Crystal record: ZrTaNi2 (P4/mmm)

ZrTaNi2 was derived from ScTaNi2 (P4/mmm; itself made from CuZr by substitution) by replacing Sc by Zr.

PBEsol: plane-wave DFT (VASP), gave the structure
SevenNet-l3i5: machine-learned potential, relaxed for itself

Computing times, on virtual CPUs of a shared server
Method | k-points | One run
PBEsol (VASP) | 12×12×6 | 74 s on 1 CPU
rSCAN (VASP) | 12×12×6 | 8 min on 1 CPU
SevenNet-l3i5 | n/a | under 1 s on 1 CPU
One run is the wall time to compute the 4-atom cell from scratch, at fixed geometry with those k-points, plus any analysis of its bands, orbitals and charges, which differs between methods.

A machine-learned potential finds that this structure, once disturbed, distorts and gains at least 39 meV per atom. The density of states is a broadened average over interpolated bands, and can be 20% or more from the value at the Fermi level itself. The properties listed below are for a state with no moment on Ni. The Fermi velocity is from interpolated bands, which at times puts it 10 to 20% too low.

Formation energy (eV/atom): PBEsol gives −0.247, SevenNet-l3i5 gives −0.283
Volume per atom (Å³): PBEsol gives 15.10, SevenNet-l3i5 gives 15.83
Bulk modulus (GPa): SevenNet-l3i5 gives 146
Density of states at E_F (states/eV per atom): PBEsol gives 0.99
Mean Fermi velocity (10⁵ m/s): PBEsol gives 3.4

It has no band gap in PBEsol, and the states at the Fermi level are mainly Ni d, Zr d and Ta d.

At 0 K, SevenNet-l3i5 finds it unstable, with imaginary vibration in a supercell of 16 atoms (down to 100i cm⁻¹).

The crystal is tetragonal (P4/mmm). Its primitive cell in extended XYZ format, in Å:
4
Lattice="3.084 0 0 0 3.084 0 0 0 6.351" pbc="T T T"
Zr 1.542 1.542 3.176
Ni 0 0 5.013
Ni 0 0 1.338
Ta 1.542 1.542 0